Relaxed structures: Sb4NI

In Sb4NI, every I atom was replaced by Cl or Br. Each began in the structure of Sb4NI, and the atoms and the lattice relaxed within its symmetry.

Sb4NBr (P3m1), held on the lattice of Sb4NI, relaxed in rev-vdW-DF2 (VASP):
{"group": "P3m1", "cell": {"a": 3.88, "c": 24.161}, "sites": [["Br", "1b", "1/3", "2/3", 0.3564], ["Br", "1c", "2/3", "1/3", 0.7642], ["N", "1a", 0, 0, 0.2306], ["N", "1b", "1/3", "2/3", 0.6374], ["Sb", "1a", 0, 0, 0.4748], ["Sb", "1a", 0, 0, 0.6722], ["Sb", "1a", 0, 0, 0.9495], ["Sb", "1b", "1/3", "2/3", 0.1492], ["Sb", "1b", "1/3", "2/3", 0.874], ["Sb", "1c", "2/3", "1/3", 0.073], ["Sb", "1c", "2/3", "1/3", 0.2672], ["Sb", "1c", "2/3", "1/3", 0.5514]]}
